Relaxed structures: NaLaSn2O6

Hydrostatic pressure was applied to NaLaSn2O6. The atoms and the lattice relaxed at each pressure.

NaLaSn2O6 (Fm-3m), unstable to distortion according to a learned potential, relaxed in LDA (VASP):
{"group": "Fm-3m", "cell": {"a": 7.993}, "sites": [["La", "4a", 0, 0, 0], ["Na", "4b", 0, 0, 0.5], ["O", "24d", 0, 0.25, 0.25], ["Sn", "8c", 0.25, 0.25, 0.25]]}

NaLaSn2O6 (Fm-3m), at 2.5 GPa, relaxed in LDA (VASP):
{"group": "Fm-3m", "cell": {"a": 7.958}, "sites": [["La", "4a", 0, 0, 0], ["Na", "4b", 0, 0, 0.5], ["O", "24d", 0, 0.25, 0.25], ["Sn", "8c", 0.25, 0.25, 0.25]]}

NaLaSn2O6 (Fm-3m), at 5 GPa, relaxed in LDA (VASP):
{"group": "Fm-3m", "cell": {"a": 7.925}, "sites": [["La", "4a", 0, 0, 0], ["Na", "4b", 0, 0, 0.5], ["O", "24d", 0, 0.25, 0.25], ["Sn", "8c", 0.25, 0.25, 0.25]]}

NaLaSn2O6 (Fm-3m), at 7.5 GPa, relaxed in r2SCAN (our DFT code):
{"group": "Fm-3m", "cell": {"a": 7.951}, "sites": [["La", "4a", 0, 0, 0], ["Na", "4b", 0, 0, 0.5], ["O", "24d", 0, 0.25, 0.25], ["Sn", "8c", 0.25, 0.25, 0.25]]}

NaLaSn2O6 (Fm-3m), at 7.5 GPa, relaxed in LDA (VASP):
{"group": "Fm-3m", "cell": {"a": 7.893}, "sites": [["La", "4a", 0, 0, 0], ["Na", "4b", 0, 0, 0.5], ["O", "24d", 0, 0.25, 0.25], ["Sn", "8c", 0.25, 0.25, 0.25]]}

NaLaSn2O6 (Fm-3m), at 10 GPa, relaxed in LDA (VASP):
{"group": "Fm-3m", "cell": {"a": 7.863}, "sites": [["La", "4a", 0, 0, 0], ["Na", "4b", 0, 0, 0.5], ["O", "24d", 0, 0.25, 0.25], ["Sn", "8c", 0.25, 0.25, 0.25]]}
